Relaxed structures: In4GaAl3N8

One point defect at a time was put into In4GaAl3N8: Ga-on-In antisite (site 4 of 4); Al interstitial. The perfect cell has 32 atoms. Its lattice was held, and the atoms relaxed.

A neutral Ga-on-In antisite (site 4 of 4) in In4GaAl3N8 (Pm), 32-atom cell, relaxed in r2SCAN:
32
Lattice="0 6.6149 0 0.553 0 -7.8568 -7.9673 -3.3075 -0.06" pbc="T T T"
N -2.338 0 -7.872
Al -4.079 0 -7.216
Al -4.039 3.307 -7.211
N 0.135 1.653 -6.673
N 0.135 4.962 -6.673
Ga -0.968 0 -6.493
Ga -0.969 3.307 -6.539
N -4.258 -1.651 -6.195
N -4.258 1.651 -6.195
In -6.221 -1.676 -5.26
In -6.221 1.676 -5.26
N -2.052 3.307 -4.864
N -1.944 0 -4.744
Al -3.049 1.645 -4.672
Al -3.049 4.97 -4.672
N -6.419 0 -3.994
N -6.563 3.307 -3.925
In -0.493 3.307 -3.368
Ga -0.488 0 -3.327
N -4.082 -1.661 -3.02
N -4.082 1.661 -3.02
Al -5.079 0 -2.691
Al -5.11 3.307 -2.682
N -0.7 1.549 -2.197
N -0.7 5.066 -2.197
In -2.646 1.633 -1.35
In -2.646 4.982 -1.35
N -5.8 0 -0.894
N -5.769 3.307 -0.873
In -7.172 -1.671 -0.715
In -7.172 1.671 -0.715
N -2.865 3.307 -0.07

A neutral Ga-on-In antisite (site 4 of 4) in In4GaAl3N8 (Pm), 32-atom cell, relaxed in PBEsol:
32
Lattice="0 6.6174 0 0.5495 0 -7.8549 -7.9508 -3.3087 -0.0623" pbc="T T T"
N -2.334 0 -7.873
Al -4.078 0 -7.212
Al -4.035 3.309 -7.205
N 0.137 1.653 -6.674
N 0.137 4.964 -6.674
Ga -0.963 0 -6.495
Ga -0.962 3.309 -6.54
N -4.252 -1.652 -6.192
N -4.252 1.652 -6.192
In -6.212 -1.676 -5.262
In -6.212 1.676 -5.262
N -2.044 3.309 -4.865
N -1.936 0 -4.745
Al -3.04 1.644 -4.67
Al -3.04 4.973 -4.67
N -6.409 0 -4.001
N -6.551 3.309 -3.931
In -0.494 3.309 -3.365
Ga -0.489 0 -3.33
N -4.072 -1.661 -3.016
N -4.072 1.661 -3.016
Al -5.069 0 -2.688
Al -5.099 3.309 -2.681
N -0.7 1.55 -2.198
N -0.7 5.068 -2.198
In -2.643 1.634 -1.35
In -2.643 4.984 -1.35
N -5.797 0 -0.893
N -5.764 3.309 -0.871
In -7.161 -1.672 -0.718
In -7.161 1.672 -0.718
N -2.855 3.309 -0.074

A neutral Al interstitial in In4GaAl3N8 (Pm), 32-atom cell, relaxed in r2SCAN:
33
Lattice="0 6.6149 0 0.553 0 -7.8568 -7.9673 -3.3075 -0.06" pbc="T T T"
N -2.265 3.27 -7.749
Al -3.868 -0.016 -7.01
Al -3.984 3.337 -7.027
Al -0.922 -0.011 -6.474
N 0.166 1.599 -6.494
Ga -0.918 3.284 -6.368
N 0.067 4.97 -6.362
N -4.325 1.663 -6.158
N -4.167 -1.642 -6.059
In -6.097 -1.609 -5.129
In -6.232 1.615 -5.118
N -2.173 0.109 -5.045
N -2.084 3.256 -4.767
Al -3.137 1.702 -4.658
Al -2.933 4.993 -4.427
N -6.469 3.3 -3.91
N -6.532 0.009 -3.801
In -0.542 0.256 -3.722
In -0.586 3.372 -3.161
N -4.298 -1.651 -3.033
N -4.129 1.658 -2.982
N -1.55 5.193 -2.733
Al -5.129 0.021 -2.602
Al -5.166 3.298 -2.626
N -0.709 1.522 -1.949
In -2.768 1.717 -1.296
In -3.163 4.814 -1.264
Ga -0.853 6.173 -1.216
N -5.567 3.4 -0.766
N -5.553 -0.028 -0.733
In -7.043 -1.61 -0.508
In -6.874 1.631 -0.382
N -2.681 -0.059 -0.073

A neutral Al interstitial in In4GaAl3N8 (Pm), 32-atom cell, relaxed in PBEsol:
33
Lattice="0 6.6174 0 0.5495 0 -7.8549 -7.9508 -3.3087 -0.0623" pbc="T T T"
N -2.261 3.267 -7.748
Al -3.863 -0.016 -7
Al -3.981 3.338 -7.015
Al -0.912 -0.013 -6.481
N 0.17 1.6 -6.502
Ga -0.91 3.28 -6.373
N 0.081 4.965 -6.387
N -4.323 1.662 -6.15
N -4.156 -1.642 -6.044
In -6.089 -1.608 -5.135
N -2.17 0.108 -5.054
In -6.224 1.616 -5.118
N -2.074 3.259 -4.773
Al -3.132 1.705 -4.651
Al -2.923 4.996 -4.418
N -6.458 3.303 -3.919
N -6.519 0.007 -3.808
In -0.544 0.274 -3.726
In -0.584 3.375 -3.166
N -4.295 -1.654 -3.021
N -4.122 1.659 -2.974
N -1.555 5.195 -2.756
Al -5.122 0.021 -2.593
Al -5.162 3.297 -2.617
N -0.704 1.533 -1.947
In -2.762 1.716 -1.296
In -3.151 4.811 -1.26
Ga -0.847 6.171 -1.228
N -5.569 3.4 -0.755
N -5.556 -0.028 -0.723
In -7.03 -1.612 -0.511
In -6.862 1.631 -0.378
N -2.68 -0.061 -0.079
